Relaxed structures: VSSe

Sheets with different numbers of (0001) layers were taken from layered VSSe, stacked as in the bulk. Indices refer to the conventional cell of the ordered crystal (P63mc). Each sheet stands free in vacuum, and its atoms and in-plane lattice relaxed.

A sheet of VSSe (P63mc), 1 layer, relaxed in PBE+D3(BJ) (VASP) (doubtful):
3
Lattice="3.2133 0 0 -1.6066 2.7828 0 0 0 16.0505" pbc="T T F"
Se 1.607 0.928 6.495
V 0 1.855 8.14
S 0 0 9.555

A sheet of VSSe (P63mc), 2 layers, relaxed in PBE+D3(BJ) (VASP):
6
Lattice="3.2083 0 0 -1.6041 2.7784 0 0 0 21.9617" pbc="T T F"
Se 1.604 0.926 6.481
V 0 1.852 8.129
S 0 0 9.538
Se 0 1.852 12.422
V 1.604 0.926 14.059
S 0 0 15.483

A sheet of VSSe (P63mc), 3 layers, relaxed in PBE+D3(BJ) (VASP):
9
Lattice="3.2076 0 0 -1.6038 2.7778 0 0 0 27.873" pbc="T T F"
Se 1.604 0.926 6.478
V 0 1.852 8.127
S 0 0 9.535
Se 0 1.852 12.41
V 1.604 0.926 14.05
S 0 0 15.463
Se 1.604 0.926 18.337
V 0 1.852 19.972
S 0 0 21.398
